Relaxed structures from a DFT study of P on F's site in MgF2 (P42/mnm)

They can include metastable forms and reference structures, such as a clean host or a free molecule. Learned potentials proposed many of the starting structures, and made any amorphous part.

A periodic cell (F51Mg26P, charge -1, net moment 1 μB), relaxed in DD-RSH-CAM:
78
Lattice="9.2388 0 -3.0447 0 4.6194 -9.1341 4.6194 9.2388 0" pbc="T T T"
Mg 6.934 6.897 -10.663
F 8.335 10.135 -10.665
F 8.069 5.319 -10.575
F 10.25 8.509 -10.565
Mg 11.482 11.471 -10.599
F 10.131 12.931 -10.639
Mg 9.27 4.642 -9.194
P 1.279 5.955 -9.152
F 7.865 7.818 -9.152
Mg 4.61 4.691 -9.134
F 6.006 6.089 -9.111
F 3.407 7.973 -9.141
Mg 4.714 9.301 -9.13
Mg 9.229 9.256 -9.12
F 6.095 10.639 -9.147
F 10.613 10.657 -9.069
F 12.436 12.399 -9.105
F 7.847 12.482 -9.144
F 10.684 6.056 -9.005
F 5.554 3.74 -7.621
F 8.323 5.515 -7.638
Mg 6.951 6.939 -7.616
F 5.596 8.384 -7.579
F 10.154 8.366 -7.602
F 3.742 10.143 -7.572
F 8.327 10.148 -7.616
F 12.985 10.15 -7.585
Mg 6.943 11.573 -7.628
Mg 11.568 11.557 -7.597
F 3.889 5.621 -7.532
Mg 2.485 7.091 -7.515
F 5.356 12.694 -7.548
F 7.868 3.195 -6.077
F 3.243 3.253 -6.137
Mg 4.689 4.636 -6.086
Mg 9.238 4.632 -6.141
F 6.098 6.037 -6.075
F 10.618 6.041 -6.137
F 7.873 7.839 -6.099
Mg 9.262 9.253 -6.1
F 6.107 10.625 -6.098
F 10.608 10.691 -6.119
F 3.301 7.897 -5.991
Mg 4.69 9.285 -6.047
F 10.259 3.888 -4.686
F 12.7 9.935 -4.67
Mg 2.353 2.342 -4.633
Mg 6.951 2.273 -4.582
F 0.919 3.73 -4.613
F 5.588 3.725 -4.589
F 8.352 5.515 -4.581
F 3.793 5.55 -4.572
Mg 11.492 6.837 -4.607
Mg 6.984 6.943 -4.57
F 10.137 8.308 -4.585
F 8.39 10.159 -4.596
Mg 2.343 6.949 -4.54
F 5.575 8.341 -4.55
F 1.469 1.438 -3.205
F 3.313 3.279 -3.173
F 6.04 1.413 -3.075
F 7.864 3.185 -3.055
Mg 9.292 4.547 -3.059
Mg 4.707 4.66 -3.072
F 6.114 6 -3.083
Mg 13.582 8.924 -3.055
Mg 9.284 9.233 -3.064
F 10.592 5.983 -3.043
F 12.294 7.636 -3.041
F 3.202 7.785 -3.045
F 7.857 7.859 -3.043
Mg 4.677 9.26 -2.998
F 3.894 0.995 -1.609
Mg 2.49 2.469 -1.648
F 5.597 3.751 -1.554
F 3.752 5.519 -1.558
F 5.374 8.066 -1.605
Mg 6.96 6.934 -1.544

A periodic cell (F51Mg26P, charge +4), relaxed in r2SCAN:
78
Lattice="9.2388 0 -3.0447 0 4.6194 -9.1341 4.6194 9.2388 0" pbc="T T T"
F 10.355 13.147 -10.807
F 8.231 5.516 -10.715
F 10.245 8.264 -10.721
Mg 7.041 7.168 -10.617
F 8.45 10.045 -10.605
Mg 11.605 11.385 -10.633
F 10.658 6.009 -9.252
Mg 4.916 4.814 -9.182
F 6.099 6.244 -9.156
F 12.498 12.487 -9.23
F 7.584 12.764 -9.177
P 1.684 4.559 -9.148
Mg 9.145 4.751 -9.083
F 3.236 7.735 -9.146
F 7.995 7.86 -9.09
Mg 9.44 9.143 -9.112
Mg 4.641 9.201 -9.129
F 6.109 10.668 -9.127
F 10.653 10.663 -9.138
F 5.662 12.996 -7.933
F 5.518 3.741 -7.714
F 3.644 5.496 -7.745
F 8.309 5.589 -7.579
Mg 7.022 7.042 -7.56
F 10.289 8.301 -7.555
F 5.646 8.442 -7.594
F 3.711 10.007 -7.598
F 8.496 10.062 -7.63
F 12.919 10.184 -7.643
Mg 11.569 11.595 -7.643
Mg 2.493 7.078 -7.471
Mg 7.008 11.13 -7.469
F 3.165 3.181 -6.243
F 7.877 3.262 -6.156
F 5.964 6.094 -6.159
Mg 4.603 4.614 -6.145
Mg 9.223 4.662 -6.091
F 10.625 6.023 -6.069
Mg 9.391 9.228 -6.057
F 10.685 10.693 -6.082
F 3.321 7.81 -5.959
F 7.944 7.868 -6.003
Mg 4.648 9.21 -6.028
F 5.932 10.659 -6.022
Mg 2.269 2.355 -4.598
Mg 6.946 2.498 -4.65
F 10.181 3.706 -4.583
F 0.906 3.774 -4.611
F 5.526 3.762 -4.642
F 3.649 5.457 -4.633
Mg 11.578 6.764 -4.572
Mg 6.893 6.939 -4.615
F 8.303 10.144 -4.619
F 8.31 5.537 -4.53
Mg 2.353 6.872 -4.511
F 5.562 8.399 -4.468
F 12.839 10.133 -4.513
F 10.392 8.489 -4.35
F 3.301 3.184 -3.163
F 5.912 6.033 -3.156
F 7.885 3.251 -3.084
Mg 4.602 4.613 -3.128
Mg 9.3 4.603 -3.075
Mg 9.007 9.261 -3.069
Mg 4.495 9.351 -3.08
F 6.003 1.512 -3.022
F 10.626 6.016 -3.028
F 12.564 7.6 -3.03
Mg 11.884 9.317 -3.046
F 1.415 1.389 -2.932
F 3.304 7.788 -2.936
F 7.78 7.769 -2.904
Mg 2.42 2.506 -1.656
Mg 6.947 6.482 -1.682
F 5.637 3.866 -1.552
F 3.644 0.894 -1.457
F 3.695 5.389 -1.53
F 5.63 8.368 -1.215

A periodic cell (F51Mg26P, charge +2), relaxed in DD-RSH-CAM:
78
Lattice="9.2388 0 -3.0447 0 4.6194 -9.1341 4.6194 9.2388 0" pbc="T T T"
Mg 6.827 6.932 -10.667
F 9.863 8.063 -10.704
F 8.331 10.115 -10.66
Mg 11.463 11.418 -10.671
F 10.137 12.894 -10.701
F 8.054 5.347 -10.575
F 10.291 6.092 -9.396
F 3.43 7.932 -9.4
Mg 4.681 9.436 -9.271
Mg 4.713 4.496 -9.173
F 10.601 10.502 -9.155
Mg 9.027 4.419 -9.129
F 5.935 6.066 -9.108
F 7.777 7.821 -9.128
Mg 9.097 9.274 -9.051
F 6.069 10.712 -9.132
F 12.389 12.249 -9.146
F 7.872 12.446 -9.141
P 1.323 6.58 -7.891
Mg 3.719 7.221 -7.668
F 5.594 3.618 -7.633
F 0.848 3.73 -7.601
F 3.924 5.384 -7.619
F 8.297 5.442 -7.641
Mg 6.982 6.871 -7.615
F 5.37 8.223 -7.622
F 10.122 8.298 -7.64
F 3.706 10.039 -7.636
F 8.298 10.154 -7.56
Mg 11.524 11.44 -7.577
Mg 6.956 11.616 -7.619
F 12.977 10.155 -7.533
F 3.242 3.232 -6.115
F 7.844 3.169 -6.087
Mg 4.726 4.514 -6.083
Mg 9.244 4.574 -6.12
F 10.656 6.014 -6.141
F 5.997 6.057 -6.116
F 7.811 7.839 -6.135
Mg 9.227 9.219 -6.067
F 10.63 10.599 -6.062
F 6.029 10.704 -6.132
Mg 4.667 9.385 -5.989
F 3.358 7.895 -5.939
F 8.307 5.531 -4.659
F 3.712 5.562 -4.656
Mg 2.339 2.328 -4.626
Mg 6.919 2.282 -4.566
F 0.894 3.714 -4.626
F 5.581 3.735 -4.564
Mg 11.488 6.897 -4.575
Mg 6.924 6.981 -4.591
F 10.111 8.295 -4.565
F 8.314 10.135 -4.574
F 8.331 0.905 -4.505
F 10.163 3.669 -4.529
Mg 2.407 7.036 -4.464
F 5.578 8.421 -4.534
F 3.278 3.3 -3.191
F 5.966 1.412 -3.05
Mg 4.663 4.702 -3.119
Mg 9.076 4.67 -3.143
F 10.597 5.903 -3.058
F 6.038 6.096 -3.065
F 7.846 7.837 -3.052
Mg 9.221 9.236 -3.059
F 1.453 1.478 -3.044
F 7.798 3.192 -3.048
F 12.392 7.7 -3.027
F 3.238 7.881 -2.967
Mg 13.647 9.152 -2.991
Mg 4.671 9.28 -2.974
Mg 2.481 2.45 -1.719
F 5.578 3.828 -1.581
F 3.725 5.592 -1.617
F 3.691 0.91 -1.485
Mg 6.946 6.992 -1.538
F 5.55 8.426 -1.419

A periodic cell (F51Mg26P, charge +3, atomic moments summing to 0.6 μB), relaxed in r2SCAN:
78
Lattice="9.2388 0 -3.0447 0 4.6194 -9.1341 4.6194 9.2388 0" pbc="T T T"
F 10.379 13.102 -10.832
F 10.239 8.253 -10.678
F 8.14 5.48 -10.623
Mg 6.937 7.108 -10.561
F 8.375 9.957 -10.604
Mg 11.533 11.355 -10.62
F 1.422 5.863 -9.167
F 10.614 5.965 -9.237
F 8.003 12.364 -9.199
F 12.5 12.433 -9.222
Mg 4.727 4.646 -9.143
F 6.012 6.109 -9.121
F 3.247 7.77 -9.149
F 7.947 7.773 -9.058
Mg 9.368 9.109 -9.101
Mg 4.627 9.243 -9.117
F 10.603 10.637 -9.107
F 6 10.77 -9.113
Mg 9.069 4.75 -8.998
P 5.516 13.575 -8.937
F 3.678 5.484 -7.671
F 12.934 10.171 -7.66
F 5.587 3.748 -7.627
F 10.261 8.287 -7.555
F 5.6 8.397 -7.616
F 3.668 10.011 -7.585
F 8.426 10.003 -7.612
Mg 7.169 11.381 -7.627
Mg 11.555 11.559 -7.628
F 8.244 5.54 -7.496
Mg 2.482 7.011 -7.517
Mg 6.937 6.982 -7.535
F 3.211 3.237 -6.171
F 5.995 10.734 -6.188
F 7.897 3.186 -6.127
Mg 4.62 4.644 -6.112
Mg 9.224 4.612 -6.055
F 10.593 6.012 -6.096
F 5.955 6.096 -6.072
Mg 4.687 9.239 -6.068
Mg 9.332 9.202 -6.062
F 10.642 10.677 -6.075
F 3.311 7.807 -5.993
F 7.928 7.816 -5.993
Mg 2.267 2.349 -4.627
Mg 6.919 2.463 -4.631
F 10.183 3.676 -4.562
F 0.879 3.757 -4.603
F 5.557 3.793 -4.587
F 3.681 5.491 -4.579
Mg 11.525 6.745 -4.588
F 8.296 10.141 -4.625
F 8.286 5.455 -4.513
Mg 2.347 6.878 -4.536
Mg 6.91 6.911 -4.55
F 5.579 8.402 -4.494
F 12.787 10.081 -4.529
F 10.384 8.476 -4.363
F 3.292 3.19 -3.146
Mg 4.628 4.647 -3.071
Mg 4.514 9.323 -3.092
Mg 9.02 9.296 -3.059
F 1.385 1.417 -3.01
F 5.966 1.487 -3.024
F 7.872 3.144 -3.037
Mg 9.261 4.537 -3.041
F 10.573 5.986 -3.031
F 5.98 6.081 -2.986
F 12.531 7.542 -3.037
F 7.874 7.767 -2.996
Mg 11.842 9.279 -3.02
F 3.283 7.78 -2.946
Mg 2.419 2.421 -1.629
F 3.664 0.878 -1.477
F 5.575 3.816 -1.513
F 3.656 5.397 -1.524
Mg 7.098 6.721 -1.536
F 5.751 8.474 -1.346

A periodic cell (F51Mg26P, charge +3, atomic moments summing to 0.6 μB), relaxed in r2SCAN:
78
Lattice="9.2388 0 -3.0447 0 4.6194 -9.1341 4.6194 9.2388 0" pbc="T T T"
F 10.16 8.251 -10.756
F 8.344 5.471 -10.739
Mg 7.123 6.949 -10.673
F 10.222 12.923 -10.67
F 8.239 10.084 -10.566
Mg 11.511 11.465 -10.61
F 5.777 6.175 -9.343
Mg 9.277 4.579 -9.176
F 10.643 6.042 -9.203
Mg 4.675 4.441 -9.107
F 3.418 7.808 -9.078
F 7.861 7.797 -9.131
Mg 9.242 9.21 -9.09
F 10.599 10.62 -9.099
F 5.953 10.772 -9.143
F 7.893 12.379 -9.118
F 12.49 12.412 -9.144
Mg 4.626 9.427 -9.046
F 8.21 5.514 -7.757
F 0.961 3.766 -7.688
F 3.682 5.52 -7.704
F 5.623 3.76 -7.583
Mg 11.464 6.87 -7.595
Mg 6.891 6.991 -7.614
F 10.137 8.298 -7.593
F 5.565 8.428 -7.601
F 8.273 10.096 -7.603
Mg 6.951 11.544 -7.605
Mg 11.556 11.517 -7.6
Mg 2.495 7.067 -7.462
F 3.663 10.109 -7.519
F 12.942 10.13 -7.54
Mg 9.044 4.69 -6.226
F 3.282 3.24 -6.142
Mg 4.627 4.655 -6.116
F 10.536 5.924 -6.089
F 5.972 6.078 -6.112
F 7.858 7.793 -6.083
Mg 9.201 9.232 -6.094
F 10.571 10.654 -6.08
F 7.858 3.159 -6.05
Mg 4.679 9.291 -6.018
F 6.025 10.724 -6.035
F 3.294 7.866 -5.943
Mg 6.807 2.309 -4.577
Mg 2.431 2.415 -4.62
F 10.115 3.551 -4.58
F 5.536 3.793 -4.551
F 3.629 5.499 -4.619
F 8.288 5.454 -4.585
Mg 11.432 6.796 -4.567
Mg 6.915 6.938 -4.577
F 10.18 8.317 -4.603
F 0.932 3.728 -4.531
F 5.59 8.413 -4.479
F 12.79 10.034 -4.534
F 8.286 10.109 -4.498
F 7.872 3.165 -3.116
Mg 4.601 4.792 -3.109
F 12.399 7.635 -3.058
F 7.911 7.7 -3.053
Mg 13.674 9.004 -3.051
Mg 9.265 9.066 -3.09
F 3.384 3.154 -3.014
Mg 9.083 4.707 -2.962
F 10.563 5.931 -3.025
F 5.98 6.114 -3.024
F 3.172 7.652 -3.003
Mg 4.418 9.061 -3.05
F 5.805 1.541 -2.894
F 1.177 1.551 -2.85
F 3.65 0.618 -1.539
Mg 4.299 2.362 -1.485
F 5.569 3.79 -1.527
F 3.639 5.434 -1.508
Mg 6.94 6.964 -1.508
F 5.565 8.466 -1.522
P 1.416 2.03 -1.313
